Trigonal Ga2ScB3N6 from first principles

This crystal was built from Ga2AlB3N6 (P3m1; itself made from GaN by substitution) by replacing Al by Sc.

We optimised the atoms and lattice with plane-wave PBE in Quantum ESPRESSO, keeping the symmetry. For comparison we relaxed it with the machine-learned potential PET-OMat-S.

Computing times, on virtual CPUs of a shared server
Method | k-points | One run
PBE (Quantum ESPRESSO) | 12×12×2 | 1.8 min on 8 CPUs
revTPSS (VASP) | 12×12×2 | not given
PET-OMat-S | n/a | under 1 s on 1 CPU
One run is the wall time to compute the 12-atom cell from scratch, at fixed geometry with those k-points, plus any analysis of its bands, orbitals and charges, which differs between methods.

A machine-learned potential finds that this structure, once disturbed, distorts and gains at least 69 meV per atom.

data_Ga2ScB3N6
_symmetry_space_group_name_H-M 'P3m1'
_symmetry_Int_Tables_number 156
_cell_length_a 2.931
_cell_length_b 2.931
_cell_length_c 14.813
_cell_angle_alpha 90
_cell_angle_beta 90
_cell_angle_gamma 120
loop_
_atom_site_label
_atom_site_fract_x
_atom_site_fract_y
_atom_site_fract_z
B1 0 0 0.6945
B2 0.3333 0.6667 0.8352
B3 0 0 0.9758
N1 0.3333 0.6667 0.285
N2 0 0 0.0765
N3 0.3333 0.6667 0.6595
N4 0 0 0.4719
N5 0.3333 0.6667 0.9394
N6 0 0 0.7989
Sc1 0.3333 0.6667 0.1444
Ga1 0 0 0.3419
Ga2 0.3333 0.6667 0.527

Sc has 4 N at 1.97 to 2.08 Å; Ga has 4 N at 1.88 to 1.96 Å; B has 4 N at 1.49 to 1.78 Å.

At 0 K, PET-OMat-S finds it unstable, with imaginary vibration at the zone centre (down to 100i cm⁻¹).

Method | Band gap (eV) | Formation energy (eV/atom) | Volume per atom (Å³)
PBE | 1.40 | −0.497 | 9.19
PET-OMat-S | n/a | −0.547 | 9.18

In PBE the gap is indirect; the valence edge is mainly N p; the conduction edge is mainly Sc d.